Relaxed structures: Mg3TiTa3N8

One point defect at a time was put into Mg3TiTa3N8: N vacancy (6-fold site); Ta vacancy. The perfect cell has 30 atoms. Its lattice was held, and the atoms relaxed.

Mg3TiTa3N8 (R-3m), relaxed in r2SCAN:
{"group": "R-3m", "cell": {"a": 6.097, "c": 15.229}, "sites": [["Mg", "9d", 0, 0.5, 0.5], ["N", "6c", 0, 0, 0.2527], ["N", "18h", 0.0055, 0.5027, 0.7406], ["Ta", "9e", 0, 0.5, 0], ["Ti", "3a", 0, 0, 0]]}

Mg3TiTa3N8 (R-3m), relaxed in PBEsol:
{"group": "R-3m", "cell": {"a": 6.072, "c": 15.202}, "sites": [["Mg", "9d", 0, 0.5, 0.5], ["N", "6c", 0, 0, 0.2527], ["N", "18h", 0.0053, 0.5026, 0.7408], ["Ta", "9e", 0, 0.5, 0], ["Ti", "3a", 0, 0, 0]]}

Mg3TiTa3N8 (R-3m), relaxed in r2SCAN+SOC:
{"group": "R-3m", "cell": {"a": 6.095, "c": 15.229}, "sites": [["Mg", "9d", 0, 0.5, 0.5], ["N", "6c", 0, 0, 0.2527], ["N", "18h", 0.0054, 0.5027, 0.7406], ["Ta", "9e", 0, 0.5, 0], ["Ti", "3a", 0, 0, 0]]}

A neutral N vacancy (6-fold site) in Mg3TiTa3N8 (R-3m), 30-atom cell, relaxed in r2SCAN:
{"group": "R3m", "cell": {"a": 6.097, "c": 30.457}, "sites": [["Mg", "9b", 0.0068, 0.5034, 0.2501], ["Mg", "9b", 0.1674, 0.3347, 0.0838], ["N", "3a", 0, 0, 0.1254], ["N", "3a", 0, 0, 0.3732], ["N", "3a", 0, 0, 0.6265], ["N", "9b", 0.0068, 0.5034, 0.6295], ["N", "9b", 0.0083, 0.5041, 0.1295], ["N", "9b", 0.169, 0.338, 0.7034], ["N", "9b", 0.1694, 0.3388, 0.2042], ["Ta", "9b", 0.1669, 0.3339, 0.3338], ["Ta", "9b", 0.1672, 0.3343, 0.8328], ["Ti", "3a", 0, 0, 0.5009], ["Ti", "3a", 0, 0, 0.9991]]}

A neutral N vacancy (6-fold site) in Mg3TiTa3N8 (R-3m), 30-atom cell, relaxed in PBEsol:
{"group": "R3m", "cell": {"a": 6.072, "c": 30.403}, "sites": [["Mg", "9b", 0.0056, 0.5028, 0.2501], ["Mg", "9b", 0.1673, 0.3346, 0.0836], ["N", "3a", 0, 0, 0.1255], ["N", "3a", 0, 0, 0.3733], ["N", "3a", 0, 0, 0.6264], ["N", "9b", 0.0067, 0.5034, 0.6294], ["N", "9b", 0.0075, 0.5038, 0.1295], ["N", "9b", 0.169, 0.338, 0.2043], ["N", "9b", 0.1691, 0.3381, 0.7037], ["Ta", "9b", 0.1669, 0.3338, 0.3338], ["Ta", "9b", 0.1678, 0.3356, 0.8328], ["Ti", "3a", 0, 0, 0.5006], ["Ti", "3a", 0, 0, 0.9992]]}

A neutral N vacancy (6-fold site) in Mg3TiTa3N8 (R-3m), 30-atom cell, relaxed in r2SCAN+SOC:
{"group": "R3m", "cell": {"a": 6.095, "c": 30.457}, "sites": [["Mg", "9b", 0.0013, 0.5006, 0.2495], ["Mg", "9b", 0.1701, 0.3402, 0.0833], ["N", "3a", 0, 0, 0.3735], ["N", "3a", 0, 0, 0.6268], ["N", "3a", 0, 0, 0.8746], ["N", "9b", 0.0046, 0.5023, 0.6299], ["N", "9b", 0.0054, 0.5027, 0.1291], ["N", "9b", 0.17, 0.34, 0.7038], ["N", "9b", 0.1707, 0.3415, 0.2038], ["Ta", "9b", 0.0005, 0.5003, 0.9995], ["Ta", "9b", 0.001, 0.5005, 0.5005], ["Ti", "3a", 0, 0, 0.0009], ["Ti", "3a", 0, 0, 0.4992]]}

A neutral Ta vacancy in Mg3TiTa3N8 (R-3m), 30-atom cell, relaxed in r2SCAN:
{"group": "C2", "cell": {"a": 10.56, "b": 6.097, "c": 10.745, "beta": 109.12}, "sites": [["Mg", "4c", 0.0002, 0.2492, 0.7638], ["Mg", "4c", 0.0104, 0.7661, 0.2333], ["Mg", "4c", 0.2382, 0.9954, 0.746], ["N", "4c", 0.1156, 0.7534, 0.6075], ["N", "4c", 0.1203, 0.2424, 0.6077], ["N", "4c", 0.1254, 0.4982, 0.8836], ["N", "4c", 0.1259, 0.0078, 0.3869], ["N", "4c", 0.1282, 0.288, 0.1219], ["N", "4c", 0.1291, 0.9989, 0.882], ["N", "4c", 0.1298, 0.5026, 0.3866], ["N", "4c", 0.1309, 0.7051, 0.1145], ["Ta", "2b", 0, 0.5194, 0.5], ["Ta", "4c", 0.2395, 0.2376, 0.4966], ["Ta", "4c", 0.244, 0.2092, 0.0078], ["Ti", "2a", 0, 0.4967, 0], ["Ti", "2b", 0, 0.0012, 0.5]]}

A neutral Ta vacancy in Mg3TiTa3N8 (R-3m), 30-atom cell, relaxed in PBEsol:
{"group": "C2", "cell": {"a": 10.517, "b": 6.072, "c": 10.724, "beta": 109.08}, "sites": [["Mg", "4c", 0.0003, 0.2467, 0.2363], ["Mg", "4c", 0.0086, 0.7645, 0.2338], ["Mg", "4c", 0.2414, 0.9962, 0.7474], ["N", "4c", 0.1168, 0.7527, 0.6073], ["N", "4c", 0.1193, 0.2444, 0.608], ["N", "4c", 0.1256, 0.4982, 0.884], ["N", "4c", 0.1272, 0.0045, 0.3882], ["N", "4c", 0.1273, 0.2817, 0.1193], ["N", "4c", 0.1286, 0.7111, 0.1126], ["N", "4c", 0.1292, 0.5017, 0.3851], ["N", "4c", 0.1311, 0.9989, 0.8814], ["Ta", "2b", 0, 0.5101, 0.5], ["Ta", "4c", 0.2437, 0.2407, 0.4976], ["Ta", "4c", 0.2459, 0.2183, 0.0066], ["Ti", "2a", 0, 0.4962, 0], ["Ti", "2b", 0, 0.9995, 0.5]]}

A neutral Ta vacancy in Mg3TiTa3N8 (R-3m), 30-atom cell, relaxed in r2SCAN+SOC:
{"group": "C2", "cell": {"a": 10.557, "b": 6.095, "c": 10.745, "beta": 109.12}, "sites": [["Mg", "4c", 0.0002, 0.2491, 0.7638], ["Mg", "4c", 0.0104, 0.7662, 0.2332], ["Mg", "4c", 0.2383, 0.9955, 0.7461], ["N", "4c", 0.1157, 0.7532, 0.6074], ["N", "4c", 0.1202, 0.2425, 0.6076], ["N", "4c", 0.1254, 0.4983, 0.8837], ["N", "4c", 0.1259, 0.0076, 0.3869], ["N", "4c", 0.1283, 0.2876, 0.1217], ["N", "4c", 0.1292, 0.999, 0.882], ["N", "4c", 0.1298, 0.5025, 0.3865], ["N", "4c", 0.1309, 0.7056, 0.1143], ["Ta", "2b", 0, 0.5186, 0.5], ["Ta", "4c", 0.2397, 0.2375, 0.4965], ["Ta", "4c", 0.2441, 0.2099, 0.0077], ["Ti", "2a", 0, 0.4968, 0], ["Ti", "2b", 0, 0.0011, 0.5]]}
